Li3FeNi2O6 (C2/m)

The starting structure is Materials Project mp-773709.

VASP relaxed the atoms and the lattice in PBE+U, with PBE PAW potentials (Li_sv, O, Fe_pv, Ni_pv), a 520 eV cutoff, Gaussian smearing of 0.05 eV, U = 5.3 eV on Fe d, U = 6.2 eV on Ni d and 8×4×8 k-points along the computed cell's own vectors. r2SCAN was run once at that geometry, with no U, from the same starting spins. The spins are collinear and spin–orbit coupling is left out, so no moment has an orbital part. An atom's moment is the part within a sphere round it, so the atoms' moments needn't add up to the cell's. In a test, such moments on V to Ni lay typically 0.2 to 0.4 μB from measured ordered moments. In a test, a search of spin orders like the one below ended with antiparallel spins for three in four known antiferromagnets, and with parallel ones for seven in eight ferromagnets.

Computing times, on virtual CPUs of a shared server
Method | k-points | Work | Runs | Total CPU time
PBE+U (VASP) | 8×4×8 | 1 cell of 12 atoms, relaxed | 14 | 23 h
r2SCAN (VASP) | 8×4×8 | 1 cell of 12 atoms, fixed geometry | 1 | 36 min
A total includes any relaxation, mostly from another method's geometry, and further runs for band edges, spin states, other properties or references, whose cells and meshes can differ.

In a metal, r2SCAN tends to overstate moments. The PBE+U formation energy is against the pure elements, each relaxed by the same method but with no U on Fe or Ni. It includes the fitted corrections of Wang et al. (2021) that the Materials Project uses: −0.687 eV for each O, −2.256 eV for each Fe and −2.541 eV for each Ni. In a test on known compounds, such values lay typically 0.05 eV per atom from measured enthalpies, and over 0.18 in one case of ten. It doesn't show whether the crystal is stable against other compounds.

The crystal is monoclinic, C2/m (No. 12), with a = 13.096 Å, b = 2.875 Å, c = 5.835 Å, β = 103.0°. These and the sites are of the conventional cell, and the computed one has 12 atoms.

Element | Site | Position | Spin moment in PBE+U (μB) | Spin moment in r2SCAN (μB)
Li | 2d | 0, 1/2, 1/2 | 0.01 | 0.00
Li | 4i | 0.1674, 0, 0.8261 | 0.00 | 0.00
O | 4i | 0.6637, 0, 0.1073 | −0.06 | 0.06
O | 4i | 0.0032, 0, 0.7654 | 0.18 | 0.29
O | 4i | 0.3315, 0, 0.4384 | −0.10 | 0.06
Fe | 2b | 0, 1/2, 0 | 4.22 | 4.02
Ni | 4i | 0.1665, 0, 0.3368 | 1.33 | 0.98

Net spin moment of the 12-atom cell: PBE+U gives 7.00 μB, r2SCAN gives 7.00 μB
Formation energy: PBE+U gives −1.656 eV/atom
Volume: PBE+U gives 8.92 Å³ per atom

In PBE+U the state given has parallel spins, and no gap or one of under 0.1 eV. Its spins started with sizes of 5 μB on Fe and 3 μB on Ni. The crystal was first relaxed from a start with parallel spins, and two other patterns of signs were then tried at that geometry. The first state is the one given. The nearest other had antiparallel spins that cancel, and lay 9 meV per atom of Fe or Ni above it. So small a difference leaves the true order open. The relaxation kept the symmetry of the atoms and their starting spins. Any distortions of under 0.02 Å were then averaged out.